Relaxed structures: Nb6FeSn

In Nb6FeSn, one Nb atom in 24 was replaced by Ti or W. All runs used one cell of 32 atoms, in which the atoms and the lattice relaxed.

Ti substituting for Nb in Nb6FeSn (Pm-3), 1 in 24, spin-polarized, relaxed in r2SCAN (doubtful: the cells may be in different spin or electronic states, so their differences needn't come from the stated change):
{"group": "Imm2", "cell": {"a": 10.407, "b": 10.409, "c": 10.41}, "sites": [["Fe", "4c", 0.2478, 0, 0.2487], ["Fe", "4c", 0.25, 0, 0.7498], ["Nb", "2a", 0, 0, 0.3696], ["Nb", "2a", 0, 0, 0.6294], ["Nb", "2a", 0, 0, 0.8682], ["Nb", "2b", 0, 0.5, 0.1293], ["Nb", "2b", 0, 0.5, 0.3699], ["Nb", "2b", 0, 0.5, 0.6315], ["Nb", "2b", 0, 0.5, 0.8707], ["Nb", "8e", 0.1296, 0.2502, 0.251], ["Nb", "8e", 0.1305, 0.2508, 0.7501], ["Nb", "8e", 0.2497, 0.3799, 0.0001], ["Nb", "8e", 0.2498, 0.3805, 0.4995], ["Sn", "4d", 0, 0.2482, 0.0005], ["Sn", "4d", 0, 0.2501, 0.5008], ["Ti", "2a", 0, 0, 0.1292]]}

Ti substituting for Nb in Nb6FeSn (Pm-3), 1 in 24, spin-polarized, relaxed in PBEsol (doubtful):
{"group": "Imm2", "cell": {"a": 10.272, "b": 10.287, "c": 10.275}, "sites": [["Fe", "4d", 0, 0.2484, 0.0016], ["Fe", "4d", 0, 0.2504, 0.5], ["Nb", "2a", 0, 0, 0.3816], ["Nb", "2a", 0, 0, 0.6203], ["Nb", "2a", 0, 0, 0.8829], ["Nb", "2b", 0, 0.5, 0.1184], ["Nb", "2b", 0, 0.5, 0.3803], ["Nb", "2b", 0, 0.5, 0.6195], ["Nb", "2b", 0, 0.5, 0.8799], ["Nb", "8e", 0.1192, 0.2499, 0.2496], ["Nb", "8e", 0.1196, 0.2503, 0.7502], ["Nb", "8e", 0.2494, 0.1304, 0.9992], ["Nb", "8e", 0.25, 0.1305, 0.4999], ["Sn", "4c", 0.2482, 0, 0.2491], ["Sn", "4c", 0.2499, 0, 0.7497], ["Ti", "2a", 0, 0, 0.1202]]}
